Relaxed structures: CuVO3

In CuVO3, one Cu atom in 8 was replaced by Zr, Rh or Ta. All runs used one cell of 40 atoms, in which the atoms and the lattice relaxed.

Zr substituting for Cu in CuVO3 (R-3), 1 in 8, spin-polarized, relaxed in r2SCAN:
{"group": "R3", "cell": {"a": 9.96, "c": 14.098}, "sites": [["Cu", "3a", 0, 0, 0.1421], ["Cu", "9b", 0.0012, 0.5013, 0.861], ["Cu", "9b", 0.0066, 0.4981, 0.1391], ["O", "9b", 0.0003, 0.8189, 0.0772], ["O", "9b", 0.0073, 0.3195, 0.0732], ["O", "9b", 0.0169, 0.1687, 0.5902], ["O", "9b", 0.017, 0.8564, 0.7458], ["O", "9b", 0.0188, 0.6728, 0.5928], ["O", "9b", 0.1542, 0.4815, 0.5878], ["O", "9b", 0.1584, 0.0098, 0.2564], ["O", "9b", 0.1684, 0.1545, 0.4095], ["V", "3a", 0, 0, 0.3507], ["V", "3a", 0, 0, 0.6407], ["V", "9b", 0.1674, 0.8218, 0.9842], ["V", "9b", 0.1695, 0.83, 0.6864], ["Zr", "3a", 0, 0, 0.8554]]}

Zr substituting for Cu in CuVO3 (R-3), 1 in 8, spin-polarized, relaxed in PBEsol:
{"group": "R3", "cell": {"a": 9.868, "c": 14.135}, "sites": [["Cu", "3a", 0, 0, 0.1388], ["Cu", "9b", 0.0059, 0.4991, 0.14], ["Cu", "9b", 0.1673, 0.8286, 0.1922], ["O", "9b", 0.0011, 0.8191, 0.0778], ["O", "9b", 0.0049, 0.3211, 0.0721], ["O", "9b", 0.015, 0.8541, 0.7461], ["O", "9b", 0.0178, 0.6706, 0.5934], ["O", "9b", 0.0194, 0.171, 0.5902], ["O", "9b", 0.1537, 0.4835, 0.5908], ["O", "9b", 0.1601, 0.0053, 0.2535], ["O", "9b", 0.1728, 0.155, 0.4113], ["V", "3a", 0, 0, 0.3428], ["V", "3a", 0, 0, 0.6421], ["V", "9b", 0.1679, 0.8291, 0.6862], ["V", "9b", 0.1725, 0.8191, 0.9863], ["Zr", "3a", 0, 0, 0.8567]]}

Rh substituting for Cu in CuVO3 (R-3), 1 in 8, spin-polarized, relaxed in r2SCAN:
{"group": "R3", "cell": {"a": 9.894, "c": 14.005}, "sites": [["Cu", "3a", 0, 0, 0.1398], ["Cu", "9b", 0.0065, 0.5022, 0.1407], ["Cu", "9b", 0.1664, 0.3335, 0.1923], ["O", "9b", 0.0045, 0.8182, 0.0787], ["O", "9b", 0.0065, 0.321, 0.0759], ["O", "9b", 0.0091, 0.8525, 0.7463], ["O", "9b", 0.0148, 0.6688, 0.5924], ["O", "9b", 0.0215, 0.1726, 0.5892], ["O", "9b", 0.1586, 0.489, 0.5922], ["O", "9b", 0.1627, 0.0138, 0.256], ["O", "9b", 0.1702, 0.1506, 0.4091], ["Rh", "3a", 0, 0, 0.8451], ["V", "3a", 0, 0, 0.3529], ["V", "3a", 0, 0, 0.6419], ["V", "9b", 0.1677, 0.8298, 0.6876], ["V", "9b", 0.1678, 0.3364, 0.9796]]}

Rh substituting for Cu in CuVO3 (R-3), 1 in 8, spin-polarized, relaxed in PBEsol:
{"group": "R3", "cell": {"a": 9.828, "c": 13.988}, "sites": [["Cu", "3a", 0, 0, 0.141], ["Cu", "9b", 0.0001, 0.5004, 0.859], ["Cu", "9b", 0.0068, 0.503, 0.1413], ["O", "9b", 0.0043, 0.3209, 0.076], ["O", "9b", 0.0048, 0.8195, 0.0787], ["O", "9b", 0.0102, 0.8509, 0.7454], ["O", "9b", 0.0163, 0.671, 0.5924], ["O", "9b", 0.0197, 0.1727, 0.589], ["O", "9b", 0.1604, 0.4902, 0.5916], ["O", "9b", 0.1629, 0.0132, 0.2561], ["O", "9b", 0.1711, 0.1516, 0.4095], ["Rh", "3a", 0, 0, 0.8452], ["V", "3a", 0, 0, 0.3527], ["V", "3a", 0, 0, 0.6428], ["V", "9b", 0.1667, 0.3349, 0.9803], ["V", "9b", 0.1673, 0.8306, 0.687]]}

Ta substituting for Cu in CuVO3 (R-3), 1 in 8, spin-polarized, relaxed in r2SCAN:
{"group": "R3", "cell": {"a": 9.97, "c": 14.027}, "sites": [["Cu", "3a", 0, 0, 0.1372], ["Cu", "9b", 0.0063, 0.5007, 0.1364], ["Cu", "9b", 0.1657, 0.3353, 0.1936], ["O", "9b", 0.0019, 0.8179, 0.0776], ["O", "9b", 0.0102, 0.3551, 0.7393], ["O", "9b", 0.012, 0.6701, 0.5939], ["O", "9b", 0.0176, 0.8609, 0.7511], ["O", "9b", 0.0203, 0.1707, 0.5916], ["O", "9b", 0.1607, 0.0107, 0.2537], ["O", "9b", 0.1646, 0.4979, 0.589], ["O", "9b", 0.1698, 0.1536, 0.4104], ["Ta", "3a", 0, 0, 0.8525], ["V", "3a", 0, 0, 0.346], ["V", "3a", 0, 0, 0.6423], ["V", "9b", 0.1697, 0.8188, 0.9858], ["V", "9b", 0.1705, 0.8278, 0.6849]]}
